Relaxed structures: Fe7Al4Ge6

In Fe7Al4Ge6, one Fe atom in 14 (6-fold site) was replaced by Mn, Co or Cu. All runs used one cell of 34 atoms, in which the atoms and the lattice relaxed.

Fe7Al4Ge6 (Im-3m), spin-polarized, relaxed in r2SCAN (doubtful):
{"group": "Im-3m", "cell": {"a": 7.695}, "sites": [["Al", "8c", 0.25, 0.25, 0.25], ["Fe", "2a", 0, 0, 0], ["Fe", "12d", 0, 0.25, 0.5], ["Ge", "12e", 0, 0, 0.303]]}

Fe7Al4Ge6 (Im-3m), spin-polarized, relaxed in r2SCAN+rVV10 (doubtful):
{"group": "Im-3m", "cell": {"a": 7.673}, "sites": [["Al", "8c", 0.25, 0.25, 0.25], ["Fe", "2a", 0, 0, 0], ["Fe", "12d", 0, 0.25, 0.5], ["Ge", "12e", 0, 0, 0.3029]]}

Mn substituting for Fe (6-fold site) in Fe7Al4Ge6 (Im-3m), 1 in 14, spin-polarized, relaxed in r2SCAN (doubtful):
{"group": "Pm-3m", "cell": {"a": 7.73}, "sites": [["Al", "8g", 0.2487, 0.2487, 0.2487], ["Fe", "1b", 0.5, 0.5, 0.5], ["Fe", "12h", 0, 0.2528, 0.5], ["Ge", "6e", 0, 0, 0.3084], ["Ge", "6f", 0.1993, 0.5, 0.5], ["Mn", "1a", 0, 0, 0]]}

Mn substituting for Fe (6-fold site) in Fe7Al4Ge6 (Im-3m), 1 in 14, spin-polarized, relaxed in PBEsol:
{"group": "Pm-3m", "cell": {"a": 7.639}, "sites": [["Al", "8g", 0.2477, 0.2477, 0.2477], ["Fe", "1b", 0.5, 0.5, 0.5], ["Fe", "12h", 0, 0.2512, 0.5], ["Ge", "6e", 0, 0, 0.3049], ["Ge", "6f", 0.1986, 0.5, 0.5], ["Mn", "1a", 0, 0, 0]]}

Mn substituting for Fe (6-fold site) in Fe7Al4Ge6 (Im-3m), 1 in 14, spin-polarized, relaxed in r2SCAN+rVV10 (doubtful):
{"group": "Pm-3m", "cell": {"a": 7.707}, "sites": [["Al", "8g", 0.2486, 0.2486, 0.2486], ["Fe", "1b", 0.5, 0.5, 0.5], ["Fe", "12h", 0, 0.2526, 0.5], ["Ge", "6e", 0, 0, 0.3081], ["Ge", "6f", 0.1993, 0.5, 0.5], ["Mn", "1a", 0, 0, 0]]}

Co substituting for Fe (6-fold site) in Fe7Al4Ge6 (Im-3m), 1 in 14, spin-polarized, relaxed in r2SCAN (doubtful):
{"group": "Pm-3m", "cell": {"a": 7.681}, "sites": [["Al", "8g", 0.2526, 0.2526, 0.2526], ["Co", "1a", 0, 0, 0], ["Fe", "1b", 0.5, 0.5, 0.5], ["Fe", "12h", 0, 0.2486, 0.5], ["Ge", "6e", 0, 0, 0.3026], ["Ge", "6f", 0.1945, 0.5, 0.5]]}

Co substituting for Fe (6-fold site) in Fe7Al4Ge6 (Im-3m), 1 in 14, spin-polarized, relaxed in PBEsol:
{"group": "Pm-3m", "cell": {"a": 7.619}, "sites": [["Al", "8g", 0.2521, 0.2521, 0.2521], ["Co", "1a", 0, 0, 0], ["Fe", "1b", 0.5, 0.5, 0.5], ["Fe", "12h", 0, 0.2496, 0.5], ["Ge", "6e", 0, 0, 0.3033], ["Ge", "6f", 0.1959, 0.5, 0.5]]}

Co substituting for Fe (6-fold site) in Fe7Al4Ge6 (Im-3m), 1 in 14, spin-polarized, relaxed in r2SCAN+rVV10 (doubtful):
{"group": "Pm-3m", "cell": {"a": 7.66}, "sites": [["Al", "8g", 0.2526, 0.2526, 0.2526], ["Co", "1a", 0, 0, 0], ["Fe", "1b", 0.5, 0.5, 0.5], ["Fe", "12h", 0, 0.2478, 0.5], ["Ge", "6e", 0, 0, 0.3021], ["Ge", "6f", 0.1942, 0.5, 0.5]]}

Cu substituting for Fe (6-fold site) in Fe7Al4Ge6 (Im-3m), 1 in 14, spin-polarized, relaxed in r2SCAN (doubtful):
{"group": "Pm-3m", "cell": {"a": 7.73}, "sites": [["Al", "8g", 0.2539, 0.2539, 0.2539], ["Cu", "1a", 0, 0, 0], ["Fe", "1b", 0.5, 0.5, 0.5], ["Fe", "12h", 0, 0.255, 0.5], ["Ge", "6e", 0, 0, 0.3136], ["Ge", "6f", 0.1962, 0.5, 0.5]]}

Cu substituting for Fe (6-fold site) in Fe7Al4Ge6 (Im-3m), 1 in 14, spin-polarized, relaxed in PBEsol:
{"group": "Pm-3m", "cell": {"a": 7.635}, "sites": [["Al", "8g", 0.2539, 0.2539, 0.2539], ["Cu", "1a", 0, 0, 0], ["Fe", "1b", 0.5, 0.5, 0.5], ["Fe", "12h", 0, 0.2536, 0.5], ["Ge", "6e", 0, 0, 0.3133], ["Ge", "6f", 0.1969, 0.5, 0.5]]}

Cu substituting for Fe (6-fold site) in Fe7Al4Ge6 (Im-3m), 1 in 14, spin-polarized, relaxed in r2SCAN+rVV10 (doubtful):
{"group": "Pm-3m", "cell": {"a": 7.703}, "sites": [["Al", "8g", 0.2539, 0.2539, 0.2539], ["Cu", "1a", 0, 0, 0], ["Fe", "1b", 0.5, 0.5, 0.5], ["Fe", "12h", 0, 0.2548, 0.5], ["Ge", "6e", 0, 0, 0.3134], ["Ge", "6f", 0.1962, 0.5, 0.5]]}
